Relaxed structures: NaAuBr2

In NaAuBr2, every Au atom was replaced by Cu or Hg. Each began in the structure of NaAuBr2, and the atoms and the lattice relaxed within its symmetry.

NaCuBr2 (R-3m), unstable to distortion according to a learned potential, relaxed in r2SCAN (VASP):
{"group": "R-3m", "cell": {"a": 3.979, "c": 19.513}, "sites": [["Br", "6c", 0, 0, 0.2408], ["Cu", "3b", 0, 0, 0.5], ["Na", "3a", 0, 0, 0]]}

NaCuBr2 (R-3m), unstable to distortion according to a learned potential, relaxed in PBEsol (VASP):
{"group": "R-3m", "cell": {"a": 3.935, "c": 19.412}, "sites": [["Br", "6c", 0, 0, 0.2385], ["Cu", "3b", 0, 0, 0.5], ["Na", "3a", 0, 0, 0]]}

NaHgBr2 (R-3m), unstable to distortion according to a learned potential, relaxed in PBEsol (VASP):
{"group": "R-3m", "cell": {"a": 4.297, "c": 20.781}, "sites": [["Br", "6c", 0, 0, 0.2555], ["Hg", "3b", 0, 0, 0.5], ["Na", "3a", 0, 0, 0]]}

NaHgBr2 (R-3m), held on the lattice of NaAuBr2, relaxed in r2SCAN (VASP):
{"group": "R-3m", "cell": {"a": 4.237, "c": 19.432}, "sites": [["Br", "6c", 0, 0, 0.2591], ["Hg", "3b", 0, 0, 0.5], ["Na", "3a", 0, 0, 0]]}

NaHgBr2 (R-3m), held on the lattice of NaAuBr2, relaxed in PBEsol (VASP):
{"group": "R-3m", "cell": {"a": 4.227, "c": 18.91}, "sites": [["Br", "6c", 0, 0, 0.2578], ["Hg", "3b", 0, 0, 0.5], ["Na", "3a", 0, 0, 0]]}
